Cu4TiTe2S2 (Fmm2)

This crystal was built from Cu4TiS4 (I-42m) by replacing 50% of the S by Te in an ordered pattern.

Structure relaxed by HSE06 in our DFT code. Relaxed separately: r2SCAN (our DFT code), r2SCAN+SOC (our DFT code) and the machine-learned potential PET-OMAD-S.

Computing times, on virtual CPUs of a shared AMD EPYC server
Method | k-points | One run
HSE06 (our DFT code) | 3×3×3 | 79 s on 1 CPU
r2SCAN (our DFT code) | 6×6×6 | 1.7 min on 1 CPU
HLE17 (VASP) | 6×6×6 | not given
r2SCAN+SOC (our DFT code) | 6×6×6 | 3.9 min on 2 CPUs
HISS (our DFT code) | 3×3×3 | 1.8 min on 1 CPU
PET-OMAD-S | n/a | under 1 s on 1 CPU
One run is the wall time to compute the 9-atom cell from scratch, at fixed geometry with those k-points, plus any analysis of its bands, orbitals and charges, which differs between methods. Semilocal runs correct the energies, forces and stresses of HSE06 (our DFT code) and HISS (our DFT code) for a coarse k-mesh, and a single run's time leaves them out.

The formation energy's elemental references include the S8 molecule. The HSE06 k-mesh is coarse, which can put its gap about 0.05 eV off.

Property | HSE06 | r2SCAN | r2SCAN+SOC | PET-OMAD-S
Band gap (eV) | 1.54 | 0.96 | 0.91 | n/a
Formation energy (eV/atom) | −0.570 | −0.511 | −0.506 | −0.413
Volume per atom (Å³) | 21.01 | 20.40 | 20.40 | 19.72
Bulk modulus (GPa) | n/a | n/a | n/a | 71
Harmonic-mean electron mass (m_e) | n/a | 0.636 | 0.638 | n/a
Shear modulus (GPa) | n/a | n/a | n/a | 30

In HSE06 the gap is indirect. BLYP in the program VASP disagrees on the harmonic-mean electron mass, giving 0.903 m_e. The hybrid HISS in our DFT code disagrees on the bulk modulus, giving 51 GPa.

At 0 K, HSE06 finds no imaginary vibration at the zone centre. Its HSE06 energy of mixing from Cu4TiS4 and Cu4TiTe4 in the I-42m structure is +36 meV/atom.

The crystal is orthorhombic, Fmm2 (No. 42), with a = 7.947 Å, b = 8.270 Å, c = 11.510 Å. Its sites are Te 8c (0, 0.254, 0.1271); S 8d (0.263, 0, 0.3807); Ti 4a (0, 0, 0.9970); Cu 8b (1/4, 1/4, 0.4807), 4a (0, 0, 0.2606), 4a (0, 0, 0.7653).